Relaxed structures from a DFT study of Li on Ga's site in Ga2O3 (C2/m); tetrahedral Ga site

They can include metastable forms, forms that only their symmetry keeps from distorting, and reference structures, such as a clean host or a free molecule. Many lattices were held, and may come from another functional.

A supercell with the defect (35 Ga, 1 Li and 54 O atoms, charge -2), relaxed in r2SCAN:
90
Lattice="0 9.1397 0 7.5287 4.5699 -5.651 -10.8849 0 -5.6579" pbc="T T T"
O -3.701 6.105 -9.952
O -3.701 12.173 -9.952
O -3.655 9.138 -9.918
Li -2.662 4.569 -9.654
Ga -2.698 7.557 -9.652
Ga -2.699 10.72 -9.651
O -6 4.57 -9.095
O 0.25 6.11 -9.097
O -5.972 7.629 -9.101
O 0.249 9.139 -9.104
O -5.972 10.65 -9.101
O 0.249 12.169 -9.097
O -2.168 7.624 -7.869
O -2.169 10.651 -7.869
O -2.115 4.567 -7.827
Ga -5.422 4.569 -7.352
Ga 0.675 6.09 -7.318
Ga -5.45 7.611 -7.339
Ga 0.688 9.139 -7.325
Ga -5.45 10.667 -7.339
Ga 0.675 12.188 -7.318
O -4.447 3.041 -7.028
O 1.677 4.569 -7.019
O -4.447 6.097 -7.028
O 1.68 7.614 -7.028
O -4.454 9.139 -7.045
O 1.68 10.665 -7.028
Ga -2.512 3.085 -6.779
Ga -2.511 6.05 -6.78
Ga -8.68 1.485 -6.66
Ga -8.675 4.569 -6.682
Ga 3.595 4.569 -6.694
Ga 3.593 7.613 -6.698
Ga -8.68 7.654 -6.66
Ga -2.538 9.138 -6.715
Ga 3.593 10.664 -6.698
O -6.757 1.56 -6.016
O -0.629 3.027 -5.981
O -6.767 4.569 -6.025
O 5.461 4.57 -6.029
O -0.629 6.111 -5.981
O -6.757 7.577 -6.015
O 5.467 7.637 -6.03
O -0.64 9.139 -6.007
O 5.467 10.641 -6.03
O -8.791 9.139 -5.374
O -8.842 3.057 -5.288
O -2.693 4.569 -5.259
O -8.843 6.082 -5.288
O 3.431 6.097 -5.296
O -2.705 7.626 -5.298
O 3.418 9.139 -5.309
O -2.705 10.651 -5.298
O 3.431 12.181 -5.296
Ga -6.95 3.047 -4.625
Ga -0.821 4.569 -4.601
Ga -6.95 6.091 -4.625
Ga 5.363 6.088 -4.585
Ga -0.823 7.615 -4.6
Ga -7.026 9.139 -4.604
Ga 5.328 9.139 -4.602
Ga -0.823 10.664 -4.6
Ga 5.363 12.192 -4.586
O -5.037 3.05 -4.277
O 1.104 4.569 -4.259
O -5.037 6.087 -4.276
O 1.099 7.612 -4.281
O -5.071 9.138 -4.288
O 1.099 10.666 -4.281
Ga -4.059 1.515 -4.009
Ga 2.108 3.042 -3.967
Ga -4.038 4.569 -3.991
Ga 2.108 6.096 -3.967
Ga -4.059 7.622 -4.009
Ga 2.094 9.139 -3.99
O -1.17 3.047 -3.432
O -1.169 6.092 -3.431
O -1.158 9.14 -3.43
O -3.6 1.52 -2.222
O 2.543 3.035 -2.185
O -3.6 4.568 -2.209
O 2.543 6.103 -2.185
O -3.6 7.618 -2.222
O 2.584 9.139 -2.238
Ga -0.7 3.046 -1.652
Ga -0.699 6.094 -1.652
Ga -0.692 9.14 -1.632
O 0.299 1.528 -1.409
O 0.294 4.57 -1.369
O 0.299 7.613 -1.408

A supercell with the defect (63 Ga, 1 Li and 96 O atoms, charge -2), relaxed in r2SCAN:
160
Lattice="0 -12.1863 0 10.8849 0 5.6579 -2.7817 -6.0931 11.3065" pbc="T T T"
O -0.295 -7.621 1.387
O -0.294 -4.566 1.387
Li 0.688 -12.186 1.653
Ga 0.658 -9.215 1.655
Ga 0.695 -6.093 1.67
Ga 0.658 -2.971 1.654
O 3.605 -10.645 2.213
O 3.595 -7.611 2.206
O 3.596 -4.575 2.206
O 3.605 -1.541 2.213
O 1.179 -9.133 3.437
O 1.175 -6.093 3.447
O 1.179 -3.054 3.437
O 1.217 -12.186 3.487
Ga 4.036 -10.666 3.991
Ga 4.049 -7.618 3.984
Ga 4.049 -4.568 3.984
Ga 4.036 -1.52 3.991
O 5.041 -12.186 4.287
O 5.042 -9.141 4.282
O 5.042 -6.093 4.277
O 5.042 -3.045 4.281
Ga 0.835 -13.669 4.536
Ga 0.834 -10.704 4.536
Ga 6.96 -12.186 4.608
Ga 6.955 -9.141 4.609
Ga 0.816 -7.629 4.596
Ga 6.952 -6.093 4.618
Ga 0.817 -4.558 4.596
Ga 6.955 -3.044 4.609
O 2.73 -13.727 5.326
O 8.817 -12.186 5.28
O 2.73 -10.646 5.326
O 8.826 -9.109 5.278
O 2.717 -7.612 5.294
O 8.845 -6.093 5.298
O 2.717 -4.574 5.294
O 8.826 -3.078 5.277
O 6.794 -10.655 6.007
O 0.655 -9.132 6.01
O 6.781 -7.606 6.01
O 0.654 -6.093 5.998
O 6.781 -4.58 6.01
O 0.655 -3.055 6.01
O 6.794 -1.531 6.006
O 0.658 -12.186 6.061
Ga 2.532 -12.186 6.705
Ga 8.711 -10.671 6.725
Ga 2.542 -9.147 6.692
Ga 8.688 -7.623 6.704
Ga 2.543 -6.093 6.691
Ga 8.688 -4.564 6.704
Ga 2.542 -3.039 6.692
Ga 8.711 -1.516 6.724
O 4.46 -12.186 7.048
O 10.529 -10.654 7.012
O 4.464 -9.14 7.043
O -1.685 -7.621 7.009
O 4.459 -6.093 7.035
O -1.685 -4.566 7.01
O 4.463 -3.046 7.043
O 10.53 -1.532 7.011
O -1.683 -13.713 7.051
O -1.683 -10.66 7.052
Ga -0.674 -15.237 7.326
Ga 5.467 -13.709 7.321
Ga -0.681 -12.186 7.337
Ga 5.467 -10.664 7.321
Ga -0.674 -9.136 7.326
Ga 5.457 -7.616 7.328
Ga -0.69 -6.093 7.303
Ga 5.457 -4.57 7.328
O 2.195 -13.713 7.877
O 8.233 -12.187 7.873
O 2.195 -10.66 7.877
O 8.258 -9.119 7.871
O 2.207 -7.619 7.854
O 8.311 -6.093 7.861
O 2.207 -4.567 7.854
O 8.259 -3.068 7.87
O -0.222 -15.244 9.108
O 5.916 -13.713 9.106
O -0.231 -12.186 9.121
O 5.916 -10.659 9.106
O -0.222 -9.129 9.108
O 5.916 -7.61 9.11
O -0.175 -6.094 9.051
O 5.916 -4.576 9.11
Ga 2.665 -13.709 9.649
Ga 8.822 -12.186 9.61
Ga 2.665 -10.663 9.649
Ga 8.787 -9.139 9.631
Ga 2.655 -7.621 9.636
Ga 8.784 -6.093 9.639
Ga 2.655 -4.565 9.636
Ga 8.787 -3.048 9.63
O 3.665 -15.232 9.931
O 3.664 -12.186 9.939
O 3.665 -9.14 9.931
O 9.782 -7.614 9.926
O 3.651 -6.093 9.922
O 9.783 -4.572 9.926
O 9.776 -13.721 9.956
O 9.776 -10.652 9.957
Ga -0.574 -16.797 10.291
Ga 5.57 -15.234 10.267
Ga -0.58 -13.724 10.274
Ga 5.582 -12.186 10.26
Ga -0.581 -10.649 10.274
Ga 5.57 -9.137 10.266
Ga -0.574 -7.577 10.291
Ga 5.558 -6.093 10.275
O 1.345 -16.71 10.947
O 7.471 -12.186 10.947
O 1.345 -7.662 10.947
O 7.452 -15.238 10.955
O 1.324 -13.698 10.951
O 1.324 -10.674 10.95
O 7.452 -9.134 10.955
O 7.451 -6.093 10.958
O -0.688 -6.094 11.577
O -0.743 -15.219 11.67
O 5.405 -13.706 11.667
O -0.742 -12.186 11.672
O 5.405 -10.666 11.667
O -0.742 -9.154 11.671
O 5.389 -7.611 11.676
O 5.389 -4.574 11.676
Ga 1.143 -15.232 12.346
Ga 1.151 -12.186 12.349
Ga 1.143 -9.14 12.347
Ga 7.302 -13.709 12.351
Ga 7.302 -10.664 12.351
Ga 7.285 -7.615 12.377
Ga 1.069 -6.093 12.362
Ga 7.285 -4.573 12.377
O 3.066 -15.22 12.679
O 3.071 -12.186 12.679
O 3.066 -9.152 12.678
O 3.028 -6.093 12.67
Ga 4.026 -16.762 12.969
Ga 4.066 -13.707 12.976
Ga 4.066 -10.665 12.976
Ga 4.026 -7.61 12.969
O 6.927 -15.226 13.518
O 6.933 -12.187 13.515
O 6.927 -9.148 13.518
O 6.942 -6.094 13.537
O 4.51 -16.755 14.741
O 4.51 -7.617 14.741
O 4.52 -13.703 14.753
O 4.519 -10.669 14.753
Ga 7.4 -15.235 15.302
Ga 7.4 -12.187 15.296
Ga 7.4 -9.139 15.302
Ga 7.413 -6.094 15.338
O 8.406 -16.749 15.54
O 8.407 -7.624 15.54
O 8.393 -13.708 15.587
O 8.393 -10.665 15.587

A supercell with the defect (35 Ga, 1 Li and 54 O atoms, charge -2), relaxed in HSE06:
90
Lattice="0 9.1259 0 7.529 4.563 -5.6313 -10.8985 0 -5.6559" pbc="T T T"
O -3.716 6.105 -9.944
O -3.664 9.125 -9.905
O -3.715 12.146 -9.944
Li -2.686 4.563 -9.64
Ga -2.716 7.548 -9.639
Ga -2.716 10.703 -9.639
O -5.99 4.563 -9.077
O 0.259 6.1 -9.071
O -5.965 7.62 -9.082
O 0.261 9.126 -9.081
O -5.964 10.633 -9.082
O 0.259 12.152 -9.071
O -2.199 7.614 -7.859
O -2.199 10.637 -7.858
O -2.148 4.562 -7.809
Ga -5.425 4.563 -7.337
Ga 0.682 6.083 -7.297
Ga -5.452 7.601 -7.324
Ga 0.693 9.126 -7.305
Ga -5.452 10.651 -7.324
Ga 0.681 12.17 -7.297
O -4.459 3.038 -7.015
O 1.673 4.563 -6.999
O -4.459 6.089 -7.016
O 1.676 7.604 -7.008
O -4.465 9.126 -7.03
O 1.676 10.649 -7.008
Ga -2.521 3.082 -6.772
Ga -2.521 6.043 -6.772
Ga -8.691 1.482 -6.657
Ga -8.687 4.563 -6.679
Ga 3.596 4.563 -6.68
Ga -8.691 7.644 -6.657
Ga 3.593 7.603 -6.683
Ga -2.546 9.125 -6.706
Ga 3.593 10.649 -6.683
O -6.767 1.562 -6.017
O -0.635 3.023 -5.98
O -6.779 4.563 -6.026
O 5.46 4.563 -6.022
O -0.635 6.103 -5.98
O -6.766 7.563 -6.017
O 5.466 7.628 -6.023
O -0.646 9.126 -6.007
O 5.466 10.624 -6.023
O -8.789 9.126 -5.373
O -8.851 3.053 -5.277
O -8.851 6.073 -5.277
O 3.433 6.089 -5.272
O -2.709 7.616 -5.279
O 3.419 9.126 -5.287
O -2.708 10.635 -5.279
O 3.433 12.162 -5.272
O -2.695 4.563 -5.237
Ga -6.957 3.043 -4.62
Ga -0.825 4.563 -4.589
Ga -6.957 6.083 -4.62
Ga 5.368 6.079 -4.566
Ga -0.825 7.603 -4.59
Ga -7.035 9.126 -4.596
Ga 5.331 9.126 -4.584
Ga -0.825 10.649 -4.59
Ga 5.368 12.173 -4.566
O -5.041 3.046 -4.277
O 1.105 4.562 -4.255
O -5.041 6.079 -4.277
O 1.1 7.601 -4.277
O -5.074 9.125 -4.288
O 1.1 10.65 -4.277
Ga -4.072 1.514 -4.008
Ga 2.1 3.038 -3.961
Ga -4.051 4.563 -3.99
Ga 2.1 6.087 -3.961
Ga -4.072 7.611 -4.009
Ga 2.086 9.126 -3.986
O -1.15 3.042 -3.422
O -1.15 6.084 -3.422
O -1.14 9.126 -3.422
O -3.621 1.519 -2.225
O 2.527 3.032 -2.183
O -3.621 4.563 -2.213
O 2.527 6.094 -2.183
O -3.621 7.607 -2.225
O 2.567 9.126 -2.238
Ga -0.691 3.041 -1.646
Ga -0.691 6.086 -1.646
Ga -0.685 9.126 -1.627
O 0.298 1.525 -1.401
O 0.293 4.563 -1.363
O 0.298 7.602 -1.401

A supercell with the defect (35 Ga, 1 Li and 54 O atoms, charge -2), relaxed in PBEsol:
90
Lattice="0 9.148 0 7.5225 4.574 -5.6366 -10.8866 0 -5.6577" pbc="T T T"
O -3.706 6.108 -9.94
O -3.663 9.147 -9.906
O -3.705 12.187 -9.939
Li -2.668 4.573 -9.641
Ga -2.713 7.565 -9.641
Ga -2.713 10.729 -9.641
O -6.013 4.575 -9.087
O 0.237 6.115 -9.082
O -5.986 7.638 -9.091
O 0.237 9.149 -9.089
O -5.986 10.66 -9.091
O 0.237 12.182 -9.083
O -2.168 7.63 -7.863
O -2.168 10.663 -7.863
O -2.115 4.571 -7.818
Ga -5.424 4.574 -7.348
Ga 0.676 6.096 -7.307
Ga -5.449 7.619 -7.334
Ga 0.69 9.148 -7.314
Ga -5.45 10.678 -7.334
Ga 0.676 12.2 -7.307
O -4.452 3.046 -7.021
O 1.674 4.575 -7.009
O -4.452 6.103 -7.023
O 1.677 7.622 -7.018
O -4.458 9.149 -7.04
O 1.677 10.676 -7.018
Ga -2.515 3.089 -6.774
Ga -2.514 6.055 -6.776
Ga -8.679 1.485 -6.66
Ga -8.676 4.574 -6.682
Ga 3.594 4.573 -6.686
Ga 3.591 7.62 -6.69
Ga -8.679 7.662 -6.66
Ga -2.54 9.147 -6.713
Ga 3.591 10.675 -6.69
O -6.756 1.562 -6.01
O -0.629 3.03 -5.972
O -6.769 4.574 -6.02
O 5.459 4.574 -6.016
O -0.629 6.117 -5.973
O -6.756 7.584 -6.01
O 5.465 7.644 -6.017
O -0.642 9.148 -6.001
O 5.465 10.652 -6.017
O -8.792 9.148 -5.374
O -8.845 3.06 -5.287
O -2.695 4.574 -5.253
O -8.846 6.089 -5.287
O 3.429 6.104 -5.286
O -2.708 7.632 -5.296
O 3.414 9.148 -5.3
O -2.707 10.664 -5.296
O 3.429 12.192 -5.286
Ga -6.951 3.051 -4.619
Ga -0.822 4.575 -4.592
Ga -6.951 6.098 -4.619
Ga 5.362 6.095 -4.571
Ga -0.824 7.622 -4.592
Ga -7.026 9.149 -4.601
Ga 5.322 9.149 -4.588
Ga -0.824 10.675 -4.592
Ga 5.362 12.202 -4.571
O -5.037 3.053 -4.273
O 1.104 4.573 -4.252
O -5.037 6.093 -4.272
O 1.099 7.619 -4.275
O -5.069 9.147 -4.286
O 1.099 10.675 -4.275
Ga -4.062 1.517 -4.008
Ga 2.104 3.045 -3.959
Ga -4.041 4.574 -3.988
Ga 2.104 6.102 -3.959
Ga -4.062 7.63 -4.008
Ga 2.09 9.148 -3.982
O -1.176 3.051 -3.427
O -1.176 6.099 -3.427
O -1.166 9.149 -3.428
O -3.591 1.521 -2.224
O 2.549 3.038 -2.18
O -3.59 4.573 -2.211
O 2.549 6.109 -2.18
O -3.591 7.625 -2.224
O 2.593 9.147 -2.234
Ga -0.695 3.049 -1.652
Ga -0.694 6.101 -1.652
Ga -0.689 9.149 -1.634
O 0.3 1.528 -1.409
O 0.294 4.575 -1.369
O 0.3 7.622 -1.409
